Hexagonal Y3CoGaS7 from first principles

Y3CoGaS7 was derived from Y3CoAlS7 (P63) by replacing Al by Ga.

VASP relaxed the cell in PBEsol, with PBE PAW potentials (S, Co, Ga_d, Y_sv), a 450 eV cutoff, Gaussian smearing of 0.1 eV. A copy was also relaxed with the machine-learned potential SevenNet-0.

Computing times, on virtual CPUs of a shared Intel Xeon server
Method | k-points | One run
PBEsol (VASP) | 4×4×6 | not given
SevenNet-0 | n/a | under 1 s on 1 CPU
PBEsol+DMFT (w2dynamics) | 6×4×4 | 23 min on 8 CPUs
One run is the wall time to compute the 24-atom cell from scratch, at fixed geometry with those k-points, plus any analysis of its bands, orbitals and charges, which differs between methods. DMFT's k-points and times are for primitive cells, which can have fewer atoms, and one run covers its bands and all the iterations of its loop.

The formation energy's elemental references include the S8 molecule. Bulk Y3CoGaS7 was computed with parallel spins. At its relaxed geometry under PBEsol, one antiparallel start ends about 85 meV per magnetic atom higher, and no other order was tried.

data_Y3CoGaS7
_symmetry_space_group_name_H-M 'P63'
_symmetry_Int_Tables_number 173
_cell_length_a 9.38
_cell_length_b 9.38
_cell_length_c 6.066
_cell_angle_alpha 90
_cell_angle_beta 90
_cell_angle_gamma 120
loop_
_atom_site_label
_atom_site_fract_x
_atom_site_fract_y
_atom_site_fract_z
Ga1 0.3333 0.6667 0.4269
S1 0.6667 0.3333 0.2944
S2 0.0816 0.5608 0.2729
S3 0.2231 0.1253 0.0937
Co1 0 0 0.3408
Y1 0.16 0.3739 0.0007

Property | PBEsol | SevenNet-0
Formation energy (eV/atom) | −1.546 | −1.465
Spin moment per atom (μB) | 0.08 | n/a
Volume per atom (Å³) | 19.26 | 20.46
Bulk modulus (GPa) | n/a | 58

It has no band gap in PBEsol. Dynamical mean-field theory (PBEsol+DMFT in w2dynamics; U = 7.3 eV and J = 0.88 eV on Co d; a static U of 3 eV on S p) describes the paramagnet at 600 K. Such results depend on U and J, and some true Mott insulators stay metals. The paramagnet is a metal whose quasiparticles are damped, so its mass enhancement is rough. It has a mass enhancement of 2.1 and unscreened d moments of up to 0.9 μB.

The measured lattice constant a is 9.547 Å (Rudyk, 2014), while PBEsol gives 9.380 Å. The measured lattice constant c is 6.0835 Å (Rudyk, 2014), while PBEsol gives 6.066 Å.

At 0 K, SevenNet-0 finds no imaginary vibration in a supercell of 48 atoms.